Relaxed structures from a DFT study of interstitial Au in Cu2O (Pn-3m)

They can include metastable forms and reference structures, such as a clean host or a free molecule. Learned potentials proposed many of the starting structures, and made any amorphous part.

A periodic cell (1 Au, 36 Cu and 18 O atoms, charge +1), relaxed in r2SCAN:
55
Lattice="0 -4.2466 -8.4931 -8.4931 0 4.2466 -4.2466 8.4931 0" pbc="T T T"
Cu -0.22 -3.958 -8.189
O -3.136 1.282 -7.626
Cu -4.213 2.264 -6.475
Cu -6.362 4.287 -6.365
Cu -2.298 0.271 -6.339
Cu -4.447 -2.256 -6.151
O -5.278 3.207 -5.294
O -5.472 -1.102 -5.085
O -1.524 -0.689 -4.97
Cu -10.345 1.917 -4.561
Cu -8.098 3.793 -4.562
Cu -2.223 2.149 -4.254
Au -10.456 4.483 -4.341
Cu -8.57 0.012 -4.178
Cu -6.255 2.051 -4.217
Cu -2.379 -2.099 -4.149
Cu -4.319 -0.035 -4.113
Cu -4.229 4.226 -4.141
Cu -6.764 -1.709 -3.848
O -7.483 5.02 -3.28
O -3.169 1.027 -3.133
O -7.433 1.081 -3.149
O -7.866 -2.792 -2.717
Cu -8.557 6.149 -2.259
Cu -8.606 2.148 -2.197
Cu -6.336 4.107 -2.165
Cu -6.312 0.073 -2.055
Cu -4.223 2.083 -2.075
Cu -4.078 6.476 -2.073
Cu -2.043 0.07 -2.03
Cu -10.96 4.473 -1.863
Cu -8.984 -1.748 -1.774
O -5.218 -1.143 -1.166
O -9.772 3.199 -1.199
O -5.257 3.155 -1.011
O -5.097 7.609 -1.001
Cu -8.465 4.106 -0.271
Cu -6.11 6.32 -0.168
Cu -4.189 -0.023 -0.085
Cu -4.169 4.324 -0.083
Cu -6.288 2.048 0.048
Cu -10.505 6.296 -0.033
Cu -2.24 2.143 0.075
Cu -8.638 0.12 0.208
O -7.052 4.93 0.603
O -7.284 0.946 1.142
O -11.6 5.31 1.107
O -3.32 1.077 1.155
Cu -6.075 -0.36 1.742
Cu -8.109 5.953 1.671
Cu -6.254 4.044 2.013
Cu -10.558 4.133 2.105
Cu -8.379 1.992 2.244
O -9.146 6.976 2.732
O -9.531 3.076 3.233

A periodic cell (1 Au, 36 Cu and 18 O atoms, atomic moments summing to 1 μB), relaxed in r2SCAN:
55
Lattice="0 -4.2466 -8.4931 -8.4931 0 4.2466 -4.2466 8.4931 0" pbc="T T T"
Cu -0.23 -3.944 -8.172
O -3.128 1.262 -7.633
Cu -4.203 2.259 -6.495
Cu -6.363 4.279 -6.366
Cu -2.316 0.266 -6.319
Cu -4.441 -2.255 -6.151
O -5.276 3.188 -5.307
O -5.468 -1.092 -5.087
O -1.552 -0.668 -4.927
Cu -10.333 1.904 -4.582
Cu -8.092 3.769 -4.561
Au -10.45 4.486 -4.339
Cu -8.576 0.023 -4.176
Cu -6.254 2.037 -4.224
Cu -2.228 2.157 -4.244
Cu -4.237 4.214 -4.151
Cu -2.387 -2.091 -4.1
Cu -4.329 -0.018 -4.12
Cu -6.779 -1.685 -3.835
O -7.486 5.011 -3.264
O -3.169 1.023 -3.13
O -7.436 1.089 -3.141
O -7.902 -2.754 -2.685
Cu -8.58 6.142 -2.254
Cu -8.629 2.155 -2.209
Cu -6.319 4.113 -2.168
Cu -4.219 2.08 -2.077
Cu -4.07 6.476 -2.08
Cu -6.323 0.076 -2.044
Cu -2.042 0.067 -2.028
Cu -10.984 4.487 -1.853
Cu -9.004 -1.722 -1.726
O -5.219 -1.132 -1.16
O -9.783 3.202 -1.192
O -5.253 3.147 -1.014
O -5.087 7.613 -1.006
Cu -8.463 4.096 -0.274
Cu -6.101 6.311 -0.203
Cu -4.187 -0.016 -0.082
Cu -4.163 4.309 -0.081
Cu -6.286 2.042 0.045
Cu -10.506 6.295 -0.036
Cu -2.229 2.142 0.072
Cu -8.636 0.143 0.203
O -7.026 4.91 0.572
O -7.283 0.952 1.141
O -11.607 5.301 1.095
O -3.309 1.08 1.151
Cu -8.089 5.924 1.641
Cu -6.058 -0.366 1.734
Cu -6.229 4.046 1.999
Cu -10.56 4.136 2.096
Cu -8.368 2 2.254
O -9.116 6.94 2.697
O -9.533 3.085 3.23

A periodic cell (1 Au, 36 Cu and 18 O atoms, charge -1), relaxed in r2SCAN:
55
Lattice="0 -4.2466 -8.4931 -8.4931 0 4.2466 -4.2466 8.4931 0" pbc="T T T"
Cu -0.134 -3.934 -8.201
O -3.146 1.281 -7.659
Cu -4.22 2.266 -6.516
Cu -6.343 4.249 -6.411
Cu -2.32 0.314 -6.332
Cu -4.459 -2.248 -6.161
O -5.28 3.173 -5.305
O -5.481 -1.021 -5.148
O -1.54 -0.588 -4.922
Cu -10.344 1.974 -4.582
Cu -7.987 3.707 -4.595
Au -10.267 4.589 -4.251
Cu -4.333 0.014 -4.161
Cu -6.235 2.02 -4.192
Cu -2.251 2.168 -4.205
Cu -4.247 4.22 -4.161
Cu -2.318 -2.039 -4.076
Cu -8.635 0.076 -4.085
Cu -6.849 -1.597 -3.908
O -7.387 5.01 -3.307
O -3.17 0.998 -3.111
O -7.443 1.129 -3.085
O -7.931 -2.693 -2.697
Cu -8.63 6.088 -2.355
Cu -8.679 2.202 -2.205
Cu -6.265 4.108 -2.178
Cu -4.217 2.056 -2.061
Cu -4.058 6.475 -2.108
Cu -6.319 0.078 -2.037
Cu -2.012 0.07 -2.016
Cu -11.043 4.521 -1.831
Cu -9.012 -1.658 -1.728
O -5.185 -1.14 -1.211
O -9.842 3.217 -1.165
O -5.25 3.118 -0.996
O -5.03 7.626 -1.016
Cu -8.489 4.102 -0.29
Cu -6.074 6.323 -0.246
Cu -4.189 -0.044 -0.079
Cu -4.166 4.3 -0.082
Cu -10.454 6.316 -0.045
Cu -6.284 2.04 0.09
Cu -2.236 2.14 0.091
Cu -8.618 0.212 0.203
O -7.032 4.93 0.491
O -11.592 5.312 1.057
O -7.305 0.998 1.212
O -3.317 1.061 1.152
Cu -8.113 5.925 1.569
Cu -6.089 -0.352 1.789
Cu -6.224 4.109 1.936
Cu -10.57 4.168 2.103
Cu -8.402 2.053 2.31
O -9.107 6.924 2.665
O -9.57 3.143 3.279

A periodic cell (1 Au, 36 Cu and 18 O atoms, charge +1), relaxed in HSE06:
55
Lattice="0 -4.2466 -8.4931 -8.4931 0 4.2466 -4.2466 8.4931 0" pbc="T T T"
Cu -0.23 -3.988 -8.248
O -3.145 1.213 -7.594
Cu -4.227 2.197 -6.456
Cu -6.369 4.258 -6.376
Cu -2.292 0.185 -6.334
Cu -4.377 -2.191 -6.207
O -5.295 3.176 -5.313
O -5.434 -1.105 -5.109
O -1.43 -0.761 -5.013
Cu -10.402 1.913 -4.529
Cu -8.098 3.825 -4.507
Au -10.45 4.469 -4.342
Cu -8.544 0.02 -4.217
Cu -4.291 -0.022 -4.156
Cu -6.276 2.027 -4.233
Cu -2.197 2.132 -4.247
Cu -4.277 4.243 -4.177
Cu -2.298 -2.119 -4.129
Cu -6.712 -1.695 -3.874
O -7.48 5.061 -3.252
O -3.178 1.036 -3.142
O -7.447 1.076 -3.142
O -7.799 -2.857 -2.81
Cu -8.601 2.143 -2.163
Cu -6.344 4.131 -2.15
Cu -8.527 6.196 -2.211
Cu -2.069 0.044 -2.066
Cu -4.219 2.099 -2.086
Cu -4.144 6.446 -2.095
Cu -6.348 0.066 -2.031
Cu -10.94 4.433 -1.864
Cu -8.868 -1.807 -1.802
O -9.746 3.204 -1.16
O -5.235 -1.125 -1.133
O -5.267 3.153 -1.029
O -5.152 7.576 -1.018
Cu -8.464 4.099 -0.189
Cu -6.176 6.321 -0.157
Cu -4.172 -0.031 -0.062
Cu -6.305 2.068 0.033
Cu -4.195 4.281 -0.05
Cu -10.555 6.319 -0.04
Cu -8.572 0.104 0.141
Cu -2.204 2.157 0.052
O -7.121 4.995 0.7
O -7.284 0.966 1.131
O -3.274 1.085 1.134
O -11.64 5.31 1.082
Cu -6.086 -0.321 1.751
Cu -8.17 6.024 1.758
Cu -6.263 4.104 2.061
Cu -10.578 4.159 2.086
Cu -8.389 2.035 2.195
O -9.213 7.051 2.819
O -9.528 3.11 3.202

A periodic cell (1 Au, 36 Cu and 18 O atoms, net moment 1 μB), relaxed in HSE06:
55
Lattice="0 -4.2466 -8.4931 -8.4931 0 4.2466 -4.2466 8.4931 0" pbc="T T T"
Cu -0.226 -3.969 -8.226
O -3.14 1.214 -7.607
Cu -4.217 2.211 -6.477
Cu -6.367 4.256 -6.379
Cu -2.312 0.201 -6.325
Cu -4.386 -2.197 -6.19
O -5.294 3.164 -5.319
O -5.434 -1.078 -5.104
O -1.484 -0.716 -4.961
Cu -10.379 1.918 -4.551
Cu -8.091 3.794 -4.535
Au -10.43 4.489 -4.342
Cu -8.551 0.032 -4.212
Cu -6.278 2.021 -4.233
Cu -2.208 2.138 -4.232
Cu -4.281 4.235 -4.183
Cu -2.319 -2.114 -4.103
Cu -4.298 -0.006 -4.148
Cu -6.742 -1.671 -3.854
O -7.475 5.042 -3.249
O -3.175 1.032 -3.126
O -7.451 1.085 -3.13
O -7.867 -2.796 -2.748
Cu -8.623 2.155 -2.173
Cu -6.331 4.125 -2.156
Cu -8.545 6.179 -2.219
Cu -4.216 2.095 -2.079
Cu -4.129 6.45 -2.096
Cu -2.064 0.042 -2.05
Cu -6.352 0.07 -2.021
Cu -10.969 4.459 -1.859
Cu -8.924 -1.763 -1.744
O -9.77 3.202 -1.155
O -5.229 -1.12 -1.133
O -5.26 3.149 -1.027
O -5.136 7.58 -1.017
Cu -8.464 4.076 -0.211
Cu -6.156 6.308 -0.187
Cu -4.17 -0.029 -0.054
Cu -4.178 4.273 -0.053
Cu -6.295 2.057 0.031
Cu -10.553 6.315 -0.044
Cu -2.195 2.159 0.057
Cu -8.589 0.129 0.155
O -7.076 4.944 0.637
O -7.28 0.965 1.124
O -3.272 1.093 1.137
O -11.642 5.301 1.076
Cu -6.071 -0.347 1.747
Cu -8.127 5.965 1.697
Cu -6.242 4.097 2.041
Cu -10.573 4.161 2.083
Cu -8.372 2.028 2.21
O -9.158 6.975 2.75
O -9.525 3.112 3.2

A periodic cell (1 Au, 36 Cu and 18 O atoms, charge -1), relaxed in HSE06:
55
Lattice="0 -4.2466 -8.4931 -8.4931 0 4.2466 -4.2466 8.4931 0" pbc="T T T"
Cu -0.12 -3.965 -8.265
O -3.155 1.232 -7.627
Cu -4.218 2.229 -6.497
Cu -6.331 4.25 -6.409
Cu -2.32 0.24 -6.336
Cu -4.397 -2.203 -6.184
O -5.29 3.15 -5.318
O -5.433 -0.997 -5.165
O -1.497 -0.646 -4.95
Cu -10.404 2.003 -4.553
Cu -7.978 3.734 -4.577
Cu -4.297 0.013 -4.158
Cu -8.598 0.099 -4.17
Cu -6.25 1.999 -4.213
Cu -2.23 2.141 -4.194
Cu -4.287 4.235 -4.191
Au -10.228 4.605 -4.246
Cu -2.281 -2.076 -4.09
Cu -6.805 -1.577 -3.914
O -7.384 5.041 -3.264
O -3.176 1.011 -3.094
O -7.454 1.12 -3.095
O -7.919 -2.736 -2.75
Cu -8.587 6.144 -2.296
Cu -8.656 2.197 -2.177
Cu -4.215 2.075 -2.053
Cu -6.278 4.125 -2.15
Cu -4.098 6.452 -2.132
Cu -2.04 0.038 -2.033
Cu -6.358 0.068 -2.017
Cu -11.031 4.483 -1.842
Cu -8.96 -1.709 -1.743
O -5.212 -1.118 -1.163
O -9.819 3.202 -1.13
O -5.255 3.124 -1
O -5.073 7.588 -1.041
Cu -8.491 4.091 -0.243
Cu -6.13 6.332 -0.237
Cu -4.172 4.267 -0.056
Cu -10.537 6.338 -0.059
Cu -4.182 -0.04 -0.043
Cu -6.309 2.057 0.061
Cu -2.191 2.16 0.082
Cu -8.598 0.181 0.172
O -7.075 4.966 0.552
O -11.629 5.302 1.041
O -3.271 1.081 1.14
O -7.314 1.008 1.171
Cu -8.139 5.963 1.626
Cu -6.114 -0.319 1.81
Cu -6.237 4.15 1.973
Cu -10.571 4.196 2.09
Cu -8.392 2.081 2.253
O -9.157 6.948 2.696
O -9.551 3.159 3.238

A periodic cell (1 Au, 36 Cu and 18 O atoms, charge +1), relaxed in DD-RSH-CAM:
55
Lattice="0 -4.2466 -8.4931 -8.4931 0 4.2466 -4.2466 8.4931 0" pbc="T T T"
Cu -0.233 -4.017 -8.281
O -3.155 1.168 -7.57
Cu -4.23 2.171 -6.449
Cu -6.373 4.249 -6.377
Cu -2.269 0.149 -6.332
Cu -4.346 -2.176 -6.228
O -9.257 2.84 -5.625
O -5.302 3.162 -5.323
O -5.396 -1.092 -5.133
O -1.373 -0.8 -5.044
Cu -10.432 1.901 -4.501
Cu -8.1 3.863 -4.473
Au -10.44 4.473 -4.341
Cu -8.537 0.018 -4.231
Cu -4.276 -0.01 -4.166
Cu -6.294 2.027 -4.239
Cu -2.183 2.13 -4.243
Cu -4.29 4.24 -4.193
Cu -2.269 -2.115 -4.133
Cu -6.674 -1.708 -3.904
O -7.465 5.105 -3.226
O -3.176 1.046 -3.146
O -7.454 1.069 -3.147
O -7.763 -2.9 -2.855
Cu -8.59 2.141 -2.155
Cu -8.517 6.227 -2.187
Cu -2.085 0.034 -2.077
Cu -4.224 2.102 -2.094
Cu -6.344 4.152 -2.139
Cu -4.169 6.432 -2.106
Cu -6.364 0.056 -2.031
Cu -10.915 4.412 -1.865
Cu -8.818 -1.853 -1.831
O -5.251 -1.116 -1.113
O -9.72 3.201 -1.138
O -5.272 3.153 -1.041
O -5.187 7.549 -1.032
Cu -8.464 4.111 -0.158
Cu -4.175 -0.028 -0.051
Cu -6.209 6.32 -0.137
Cu -6.31 2.076 0.02
Cu -2.188 2.16 0.041
Cu -4.207 4.262 -0.043
Cu -10.58 6.328 -0.035
Cu -8.559 0.1 0.125
O -7.16 5.029 0.756
O -7.298 0.987 1.112
O -3.253 1.087 1.124
O -11.659 5.306 1.072
Cu -6.107 -0.294 1.757
Cu -8.211 6.059 1.812
Cu -6.268 4.119 2.075
Cu -10.585 4.17 2.079
Cu -8.396 2.048 2.177
O -9.526 3.123 3.186

A periodic cell (1 Au, 36 Cu and 18 O atoms, net moment 1 μB), relaxed in DD-RSH-CAM:
55
Lattice="0 -4.2466 -8.4931 -8.4931 0 4.2466 -4.2466 8.4931 0" pbc="T T T"
Cu -0.247 -3.962 -8.234
O -3.14 1.198 -7.612
Cu -4.207 2.205 -6.484
Cu -6.366 4.253 -6.379
Cu -2.306 0.186 -6.329
Cu -4.377 -2.185 -6.191
O -5.289 3.151 -5.33
O -5.432 -1.078 -5.089
O -1.466 -0.731 -4.972
Cu -10.384 1.897 -4.553
Cu -8.089 3.806 -4.53
Au -10.446 4.439 -4.337
Cu -8.535 0.024 -4.221
Cu -6.282 2.024 -4.232
Cu -2.204 2.147 -4.235
Cu -4.285 4.227 -4.189
Cu -2.307 -2.115 -4.103
Cu -4.297 0.001 -4.14
Cu -6.71 -1.72 -3.87
O -7.47 5.053 -3.243
O -3.172 1.044 -3.131
O -7.45 1.085 -3.126
O -7.848 -2.778 -2.761
Cu -8.618 2.162 -2.173
Cu -6.335 4.125 -2.159
Cu -8.53 6.192 -2.2
Cu -2.075 0.049 -2.052
Cu -4.215 2.1 -2.081
Cu -4.146 6.448 -2.1
Cu -6.352 0.064 -2.024
Cu -10.964 4.47 -1.853
Cu -8.902 -1.768 -1.748
O -9.766 3.208 -1.155
O -5.232 -1.113 -1.118
O -5.267 3.148 -1.034
O -5.159 7.577 -1.026
Cu -8.465 4.082 -0.2
Cu -6.175 6.315 -0.177
Cu -4.185 4.264 -0.058
Cu -4.171 -0.018 -0.048
Cu -6.292 2.055 0.023
Cu -2.189 2.161 0.045
Cu -10.568 6.322 -0.037
Cu -8.582 0.128 0.151
O -7.092 4.96 0.665
O -7.271 0.968 1.117
O -3.262 1.103 1.137
O -11.657 5.298 1.077
Cu -8.144 5.976 1.716
Cu -6.068 -0.337 1.752
Cu -6.248 4.102 2.058
Cu -10.585 4.161 2.081
Cu -8.374 2.027 2.195
O -9.175 6.977 2.764
O -9.523 3.114 3.186

A periodic cell (1 Au, 36 Cu and 18 O atoms, charge -1), relaxed in DD-RSH-CAM:
55
Lattice="0 -4.2466 -8.4931 -8.4931 0 4.2466 -4.2466 8.4931 0" pbc="T T T"
Cu -0.108 -3.99 -8.298
O -3.166 1.206 -7.603
Cu -4.23 2.203 -6.484
Cu -6.328 4.248 -6.42
Cu -2.312 0.217 -6.327
Cu -4.356 -2.186 -6.204
O -5.308 3.137 -5.327
O -5.392 -0.997 -5.175
O -1.46 -0.678 -4.969
Cu -7.956 3.735 -4.565
Cu -10.44 2.013 -4.529
Cu -4.277 0.019 -4.164
Cu -8.596 0.108 -4.206
Cu -6.26 1.975 -4.23
Cu -2.213 2.137 -4.199
Cu -4.309 4.233 -4.209
Au -10.177 4.663 -4.232
Cu -2.263 -2.079 -4.085
Cu -6.8 -1.566 -3.918
O -7.381 5.068 -3.233
O -3.176 1.028 -3.098
O -7.46 1.1 -3.108
O -7.915 -2.783 -2.767
Cu -8.57 6.175 -2.258
Cu -8.637 2.183 -2.168
Cu -4.215 2.08 -2.058
Cu -6.284 4.134 -2.137
Cu -4.127 6.442 -2.143
Cu -2.054 0.032 -2.047
Cu -6.377 0.064 -2.005
Cu -8.935 -1.745 -1.762
Cu -11.017 4.454 -1.845
O -5.231 -1.105 -1.134
O -9.786 3.193 -1.119
O -5.104 7.569 -1.054
O -5.253 3.125 -1.009
Cu -8.477 4.088 -0.217
Cu -6.157 6.327 -0.224
Cu -10.57 6.348 -0.055
Cu -4.184 -0.035 -0.03
Cu -4.183 4.26 -0.048
Cu -6.313 2.071 0.051
Cu -2.17 2.168 0.064
Cu -8.588 0.176 0.159
O -7.097 4.986 0.604
O -11.657 5.299 1.028
O -3.245 1.087 1.123
O -7.323 1.027 1.154
Cu -8.168 5.977 1.669
Cu -6.133 -0.302 1.817
Cu -6.228 4.157 1.993
Cu -10.583 4.212 2.076
Cu -8.399 2.1 2.227
O -9.199 6.958 2.722
O -9.55 3.176 3.21

A periodic cell (36 Cu and 18 O atoms), relaxed in HSE06:
54
Lattice="0 -4.2466 -8.4931 -8.4931 0 4.2466 -4.2466 8.4931 0" pbc="T T T"
O -3.2 1.11 -7.477
Cu -4.262 -2.124 -6.382
Cu -2.163 0.045 -6.39
Cu -4.263 2.151 -6.399
Cu -6.384 4.256 -6.386
O -9.513 3.157 -5.375
O -5.327 -1.069 -5.318
O -1.126 -1.017 -5.303
O -5.334 3.185 -5.322
Cu -8.505 0.009 -4.265
Cu -4.262 -0.004 -4.259
Cu -10.596 2.127 -4.305
Cu -6.388 2.12 -4.258
Cu -2.155 2.121 -4.271
Cu -8.484 4.225 -4.286
Cu -4.27 4.251 -4.265
Cu -8.508 -4.197 -4.239
Cu -6.405 -2.091 -4.237
Cu -2.166 -2.111 -4.25
O -7.48 -3.12 -3.158
O -7.447 1.065 -3.19
O -3.201 1.059 -3.193
O -7.457 5.292 -3.194
Cu -8.544 -2.071 -2.11
Cu -4.266 -2.129 -2.139
Cu -6.383 0.008 -2.128
Cu -2.118 0.011 -2.139
Cu -8.523 2.128 -2.147
Cu -4.261 2.123 -2.133
Cu -6.388 4.242 -2.131
Cu -10.669 4.283 -2.123
Cu -4.24 6.386 -2.142
O -5.313 -1.052 -1.076
O -9.602 3.185 -1.1
O -5.321 3.186 -1.071
O -5.284 7.46 -1.078
Cu -8.521 0.018 0.003
Cu -4.247 0.011 -0.017
Cu -6.38 2.127 -0.003
Cu -2.132 2.145 -0.021
Cu -8.512 4.237 -0.049
Cu -4.261 4.27 -0.026
Cu -10.627 6.378 -0.022
Cu -6.348 6.376 -0.037
O -3.187 1.079 1.042
O -11.693 5.314 1.034
O -7.414 5.287 0.996
O -7.43 1.058 1.065
Cu -6.346 -0.016 2.089
Cu -8.5 2.126 2.112
Cu -6.372 4.234 2.088
Cu -10.627 4.255 2.091
Cu -8.465 6.351 2.064
O -9.565 3.2 3.156

A periodic cell (36 Cu and 18 O atoms), relaxed in DD-RSH-CAM:
54
Lattice="0 -4.2466 -8.4931 -8.4931 0 4.2466 -4.2466 8.4931 0" pbc="T T T"
O -3.203 1.098 -7.461
Cu -4.253 -2.128 -6.372
Cu -2.158 0.036 -6.379
Cu -4.265 2.14 -6.387
Cu -6.38 4.25 -6.379
O -9.525 3.165 -5.354
O -5.317 -1.073 -5.309
O -1.112 -1.027 -5.296
O -5.333 3.182 -5.313
Cu -8.5 0.004 -4.256
Cu -4.256 -0.005 -4.251
Cu -10.604 2.122 -4.291
Cu -6.391 2.121 -4.252
Cu -2.148 2.119 -4.262
Cu -8.483 4.225 -4.271
Cu -4.264 4.247 -4.262
Cu -8.507 -4.206 -4.24
Cu -6.397 -2.094 -4.231
Cu -2.16 -2.113 -4.239
O -7.471 -3.132 -3.159
O -7.442 1.059 -3.183
O -3.199 1.06 -3.186
O -7.459 5.293 -3.182
Cu -8.536 -2.077 -2.106
Cu -6.382 0 -2.122
Cu -2.118 0.009 -2.133
Cu -8.516 2.12 -2.136
Cu -4.26 2.122 -2.128
Cu -6.388 4.242 -2.125
Cu -10.663 4.272 -2.118
Cu -8.513 6.363 -2.125
Cu -4.242 6.38 -2.139
O -5.314 -1.052 -1.062
O -9.59 3.179 -1.09
O -5.32 3.185 -1.069
O -5.287 7.45 -1.078
Cu -8.515 0.018 0.012
Cu -4.248 0.009 -0.003
Cu -6.377 2.127 0.002
Cu -2.124 2.138 -0.014
Cu -8.505 4.234 -0.038
Cu -4.259 4.264 -0.019
Cu -10.628 6.378 -0.011
Cu -6.348 6.37 -0.031
O -3.179 1.074 1.049
O -11.692 5.31 1.04
O -7.413 5.287 1.013
O -7.427 1.065 1.073
Cu -6.348 -0.011 2.096
Cu -8.499 2.133 2.119
Cu -6.365 4.23 2.097
Cu -10.626 4.257 2.103
Cu -8.461 6.349 2.074
O -9.564 3.201 3.166
